Relaxed structures: ZnSiAs2

One point defect at a time was put into ZnSiAs2: As vacancy; As-on-Zn antisite; Li interstitial. The perfect cell has 32 atoms. Its lattice was held, and the atoms relaxed.

A neutral As vacancy in ZnSiAs2 (I-42d), 32-atom cell, spin-polarized, relaxed in PBEsol (VASP):
{"group": "C2", "cell": {"a": 11.191, "b": 11.191, "c": 12.281, "beta": 117.1}, "sites": [["As", "2a", 0, 0.1797, 0], ["As", "2a", 0, 0.6799, 0], ["As", "2b", 0, 0.9332, 0.5], ["As", "4c", 0.1275, 0.4326, 0.2493], ["As", "4c", 0.1305, 0.187, 0.745], ["As", "4c", 0.1357, 0.6855, 0.7494], ["As", "4c", 0.1365, 0.9292, 0.2535], ["As", "4c", 0.2383, 0.1977, 0.4978], ["As", "4c", 0.2496, 0.9407, 0.9985], ["Si", "4c", 0.1583, 0.3266, 0.6091], ["Si", "4c", 0.1845, 0.0564, 0.1252], ["Si", "4c", 0.1871, 0.8117, 0.6212], ["Si", "4c", 0.1884, 0.5616, 0.1273], ["Zn", "4c", 0.0615, 0.8094, 0.8733], ["Zn", "4c", 0.0615, 0.0584, 0.3685], ["Zn", "4c", 0.0668, 0.3061, 0.8752], ["Zn", "4c", 0.0741, 0.5846, 0.3593]]}

A neutral As-on-Zn antisite in ZnSiAs2 (I-42d), 32-atom cell, relaxed in PBEsol (VASP):
{"group": "I-4", "cell": {"a": 7.913, "c": 21.864}, "sites": [["As", "2b", 0, 0, 0.5], ["As", "8g", 0.002, 0.7295, 0.4338], ["As", "8g", 0.0044, 0.2438, 0.1886], ["As", "8g", 0.0064, 0.7465, 0.9378], ["As", "8g", 0.0069, 0.246, 0.687], ["Si", "4e", 0, 0, 0.2516], ["Si", "4f", 0, 0.5, 0.5015], ["Si", "8g", 0.2474, 0.248, 0.1256], ["Zn", "2a", 0, 0, 0], ["Zn", "2c", 0, 0.5, 0.25], ["Zn", "2d", 0, 0.5, 0.75], ["Zn", "8g", 0.2426, 0.2506, 0.8733]]}

A neutral Li interstitial in ZnSiAs2 (I-42d), 32-atom cell, relaxed in PBEsol (VASP):
33
Lattice="5.5954 -5.5954 0 5.5954 5.5954 0 -5.5954 0 10.9322" pbc="T T T"
Si 2.798 -2.798 0.001
Zn 5.595 0 0.043
Si 2.798 2.798 0.094
As 4.133 -1.401 1.367
As 1.435 1.382 1.392
As 7.058 1.401 1.367
As 4.161 4.213 1.392
Zn 5.583 -2.793 2.732
Si 2.799 -0.007 2.736
Si 8.392 0.007 2.736
Zn 5.608 2.793 2.732
As 4.185 -4.241 4.094
As 1.41 -1.354 4.094
As 6.976 -1.331 4.083
As 4.215 1.331 4.083
Si 0 0 5.416
Zn 2.798 2.798 5.37
Zn 2.798 -2.798 5.47
Si 5.595 0 5.47
As 1.356 -4.209 6.823
As -1.354 -1.436 6.79
As 4.239 -1.386 6.823
As 1.354 1.436 6.79
Si -0.002 -2.855 8.2
Zn -2.803 0.003 8.199
Zn 2.803 -0.003 8.199
Si 0.002 2.855 8.2
Li 0 0 8.274
As 1.417 -1.514 9.597
As 4.18 1.439 9.576
As -1.417 1.514 9.597
As 1.415 4.157 9.576
Zn 5.595 0 10.926
